Relaxed structures: KTe

In KTe, every Te atom was replaced by O, S or Se. Each began in the structure of KTe, and the atoms and the lattice relaxed within its symmetry.

KTe (P-62m), relaxed in PBEsol (VASP):
{"group": "P-62m", "cell": {"a": 9.493, "c": 6.382}, "sites": [["K", "3f", 0, 0.6555, 0], ["K", "3g", 0, 0.3218, 0.5], ["Te", "2e", 0, 0, 0.2192], ["Te", "4h", "1/3", "2/3", 0.2799]]}

KTe (P-62m), relaxed in optB88-vdW (CP2K):
{"group": "P-62m", "cell": {"a": 9.496, "c": 6.606}, "sites": [["K", "3f", 0, 0.6539, 0], ["K", "3g", 0, 0.3201, 0.5], ["Te", "2e", 0, 0, 0.217], ["Te", "4h", "1/3", "2/3", 0.2817]]}

KO (P-62m), relaxed in PBEsol (VASP):
{"group": "P-62m", "cell": {"a": 6.994, "c": 5.029}, "sites": [["K", "3f", 0, 0.6328, 0], ["K", "3g", 0, 0.2943, 0.5], ["O", "2e", 0, 0, 0.1495], ["O", "4h", "1/3", "2/3", 0.349]]}

KS (P-62m), relaxed in PBEsol (VASP):
{"group": "P-62m", "cell": {"a": 8.456, "c": 5.734}, "sites": [["K", "3f", 0, 0.6437, 0], ["K", "3g", 0, 0.3089, 0.5], ["S", "2e", 0, 0, 0.1845], ["S", "4h", "1/3", "2/3", 0.3142]]}

KSe (P-62m), relaxed in PBEsol (VASP):
{"group": "P-62m", "cell": {"a": 8.887, "c": 5.889}, "sites": [["K", "3f", 0, 0.6516, 0], ["K", "3g", 0, 0.3175, 0.5], ["Se", "2e", 0, 0, 0.205], ["Se", "4h", "1/3", "2/3", 0.294]]}

KSe (P-62m), relaxed in optB88-vdW (CP2K):
{"group": "P-62m", "cell": {"a": 8.884, "c": 6.048}, "sites": [["K", "3f", 0, 0.6501, 0], ["K", "3g", 0, 0.3159, 0.5], ["Se", "2e", 0, 0, 0.204], ["Se", "4h", "1/3", "2/3", 0.2945]]}

KSe (P-62m), held on the lattice of KTe, relaxed in PBEsol (VASP):
{"group": "P-62m", "cell": {"a": 9.493, "c": 6.382}, "sites": [["K", "3f", 0, 0.6605, 0], ["K", "3g", 0, 0.3257, 0.5], ["Se", "2e", 0, 0, 0.1907], ["Se", "4h", "1/3", "2/3", 0.309]]}
